Crystal record: Mn2CdWO6 (R3)

This crystal was built from Mn2FeWO6 (R3) by replacing Fe by Cd.

r2SCAN: meta-GGA DFT (VASP), gave the structure
HSE06: hybrid DFT (VASP), at the r2SCAN geometry
PBEsol: plane-wave DFT (VASP), relaxed for itself

Computing times, on virtual CPUs of a shared AMD EPYC server
Method | k-points | One run
r2SCAN (VASP) | 8×8×8 | not given
PBEsol (VASP) | 8×8×8 | not given
TASK (VASP) | 8×8×8 | not given
HSE06 (VASP) | 5×5×5 | not given
PBEsol+DMFT (w2dynamics) | 8×8×8 | 20 min on 8 CPUs
One run is the wall time to compute the 10-atom cell from scratch, at fixed geometry with those k-points, plus any analysis of its bands, orbitals and charges, which differs between methods. DMFT's k-points and times are for primitive cells, which can have fewer atoms, and one run covers its bands and all the iterations of its loop.

Spin-orbit coupling is left out of the properties listed below, though the crystal holds W. The formation energy's elemental references include antiferromagnetic fcc Mn. Bulk Mn2CdWO6 was computed with one antiparallel order, which can lower its symmetry. At its relaxed geometry under PBEsol, the parallel order ends about 105 meV per magnetic atom higher, and no other order was tried.

The crystal is trigonal (R3). Its primitive cell in POSCAR format:
Mn2CdWO6
1.0
2.6974 1.5573 4.7742
-2.6974 1.5573 4.7742
0 -3.1147 4.7742
O Mn Cd W
6 2 1 1
Direct
0.4241 0.7075 0.0378
0.7075 0.0378 0.4241
0.0378 0.4241 0.7075
0.8642 0.6097 0.1634
0.6097 0.1634 0.8642
0.1634 0.8642 0.6097
0.9939 0.9939 0.9939
0.4954 0.4954 0.4954
0.2735 0.2735 0.2735
0.7858 0.7858 0.7858

Property | r2SCAN | HSE06 | PBEsol
Band gap (eV) | 1.21 | 2.55 | 0.45
Formation energy (eV/atom) | −2.011 | n/a | −1.660
Volume per atom (Å³) | 12.03 | n/a | 11.71
Harmonic-mean electron mass (m_e) | 1.226 | n/a | 1.286
Harmonic-mean hole mass (m_e) | 2.65 | n/a | n/a

In r2SCAN the gap is indirect; the valence edge is mainly Mn d and O p. Dynamical mean-field theory (PBEsol+DMFT in w2dynamics; U = 6.8 eV and J = 0.76 eV on Mn d; a static U of 8 eV on O p) describes the paramagnet at 600 K. Such results depend on U and J, and a gap is typically 0.6 eV off. The paramagnet is an insulator, whose states are 54% Mn d just below the gap and 2% just above. It has a gap of about 2.6 eV and unscreened d moments of up to 4.8 μB.

At 0 K, the machine-learned potential SevenNet-0 finds no imaginary vibration in a supercell of 80 atoms.